Relaxed structures: NiGaS2Br2

Sheets with different numbers of (001) layers were taken from layered NiGaS2Br2, stacked as in the bulk. Indices refer to the conventional cell of the ordered crystal (Pmm2). Each sheet stands free in vacuum, and its atoms and in-plane lattice relaxed.

A sheet of NiGaS2Br2 (Pmm2), 1 layer, spin-polarized, relaxed in rVV10:
6
Lattice="4.9812 0 0 0 3.4972 0 0 0 18.425" pbc="T T F"
Br 2.491 1.749 6.469
Ni 2.491 0 8.189
S 0 0 8.385
S 2.491 1.749 9.652
Ga 0 1.749 10.033
Br 0 0 11.947

A sheet of NiGaS2Br2 (Pmm2), 2 layers, spin-polarized, relaxed in rVV10:
12
Lattice="4.9935 0 0 0 3.5038 0 0 0 25.9585" pbc="T T F"
Br 2.497 1.752 6.461
Ni 2.497 0 8.18
S 0 0 8.361
S 2.497 1.752 9.646
Ga 0 1.752 10.001
Br 0 0 11.917
Br 2.497 1.752 14.042
Ni 2.497 0 15.746
S 0 0 15.927
S 2.497 1.752 17.206
Ga 0 1.752 17.575
Br 0 0 19.487
